Relaxed structures: Ge3Sb2Se6

The amount of Si in Ge3Sb2Se6 was varied, by putting it in place of one Sb atom (site 2 of 2) in cells of 33 and 22 atoms. In each cell the atoms and the lattice relaxed.

Ge3Sb2Se6 (R3m), relaxed in rVV10:
{"group": "R3m", "cell": {"a": 4.031, "c": 61.957}, "sites": [["Ge", "3a", 0, 0, 0.4569], ["Ge", "3a", 0, 0, 0.646], ["Ge", "3a", 0, 0, 0.7313], ["Sb", "3a", 0, 0, 0.1864], ["Sb", "3a", 0, 0, 0.9161], ["Se", "3a", 0, 0, 0.0003], ["Se", "3a", 0, 0, 0.1022], ["Se", "3a", 0, 0, 0.2755], ["Se", "3a", 0, 0, 0.377], ["Se", "3a", 0, 0, 0.5508], ["Se", "3a", 0, 0, 0.8266]]}

Si substituting for Sb (site 2 of 2) in Ge3Sb2Se6 (R3m), 16.7% Si, relaxed in rVV10:
33
Lattice="0 -6.9304 0.0028 -6.003 -3.4652 0.0015 -0.0003 2.3182 -20.6753" pbc="T T T"
Se -4.003 -4.605 -20.664
Se 0 -4.605 -20.664
Se -2.001 -1.142 -20.665
Se -2.001 -5.774 -17.952
Se -4.003 -2.309 -17.952
Se 0 -2.309 -17.952
Ge -4.001 -6.929 -16.638
Ge -2.001 -3.464 -16.639
Ge -0.001 0.001 -16.641
Se -4.003 -4.62 -14.304
Se 0 -4.62 -14.304
Se -2.001 -1.155 -14.293
Ge -5.997 -5.778 -12.954
Ge -2.001 -5.768 -12.955
Ge -4.008 -2.313 -12.956
Se -3.895 -6.989 -10.683
Se -2.001 -3.341 -10.684
Se -0.108 -0.059 -10.686
Si -2.001 -1.151 -9.278
Sb -4.001 -4.617 -9.076
Sb -0.001 -4.617 -9.076
Se -2.001 -5.795 -7.206
Se -3.982 -2.294 -7.198
Se -0.021 -2.294 -7.198
Sb -4.015 -6.917 -5.281
Sb -5.99 -3.452 -5.282
Sb -2.001 -3.474 -5.283
Se -6.002 -8.078 -3.623
Se -4.004 -4.613 -3.624
Se -2.001 -1.151 -3.627
Ge -2.001 -5.777 -1.303
Ge -3.995 -2.299 -1.304
Ge -0.008 -2.299 -1.305

Si substituting for Sb (site 2 of 2) in Ge3Sb2Se6 (R3m), 25% Si, relaxed in rVV10:
22
Lattice="1.9936 3.4531 -0.0001 1.9936 -3.4531 0 1.993 1.1507 -40.8982" pbc="T T T"
Se 3.987 0 -38.42
Ge 3.987 2.302 -37.107
Se 1.993 1.151 -34.745
Ge 3.987 0 -33.404
Se 3.987 2.302 -31.119
Sb 1.993 1.151 -29.457
Se 3.987 0 -27.509
Sb 3.987 2.302 -25.509
Se 1.993 1.151 -23.87
Ge 3.987 0 -21.537
Se 1.993 -1.151 -20.224
Se 1.993 1.151 -17.551
Ge 3.987 0 -16.216
Se 1.993 -1.151 -13.954
Ge 1.993 1.151 -12.581
Se 3.987 0 -10.407
Si 1.994 -1.151 -9.068
Se 1.994 1.151 -7.325
Sb 3.987 0 -5.459
Se 1.994 -1.151 -3.752
Ge 1.994 1.151 -1.544
Se 3.987 0 -0.21
